Relaxed structures: Sn2GeSiO8

The amount of Cl in Sn2GeSiO8 was varied, by putting it in place of one O atom (next to 1 Ge) in cells of 24 and 12 atoms. In each cell the atoms and the lattice relaxed.

Cl substituting for O (next to 1 Ge) in Sn2GeSiO8 (I-4), 6.25% Cl, relaxed in PBEsol (VASP):
24
Lattice="-2.5748 -5.5685 2.3287 2.2263 -5.5364 -2.6025 4.8275 0.2657 4.966" pbc="T T T"
Si 2.199 -5.512 -2.567
O 1.334 -6.319 -1.395
O 0.831 -3.602 -0.91
O 0.678 -10.052 0.643
O 3.617 -3.644 0.738
O 0.723 -7.425 0.848
Cl 1.624 -1.823 1.3
O 3.245 -6.325 1.399
O 1.036 -4.722 1.53
Ge -0.102 -8.678 1.799
Ge 4.354 -7.87 2.187
Sn -0.253 -3.034 2.228
Sn 2.312 -10.838 2.403
Si 2.293 -5.421 2.43
Sn 4.657 -2.637 2.351
O 3.432 -4.467 3.214
O 1.462 -6.249 3.628
O 3.31 -1.626 3.577
O 3.77 -7.288 3.817
O 3.299 -9.923 3.947
O 0.95 -3.478 3.963
Sn 4.58 -5.292 4.825
O 3.503 -3.385 5.592
O 3.12 -5.997 6.156

Cl substituting for O (next to 1 Ge) in Sn2GeSiO8 (I-4), 12.5% Cl, relaxed in PBEsol (VASP):
12
Lattice="-4.6883 -0.0302 -0.1217 -0.1245 0.1211 -4.9816 2.409 -7.1985 2.6765" pbc="T T T"
O -0.981 -0.387 -3.806
Cl -3.353 -2.573 -3.712
Si -2.468 -6.757 -2.382
Sn -0.034 -4.228 -2.441
O -1.397 -5.723 -1.509
O -1.297 -3.043 -1.393
O -3.812 -0.508 -1.106
O 0.971 -4.685 -0.697
Ge -2.101 -4.201 -0.352
Sn -0.045 -6.825 0.197
O -1.105 -4.891 0.948
O 1.2 -5.979 1.816
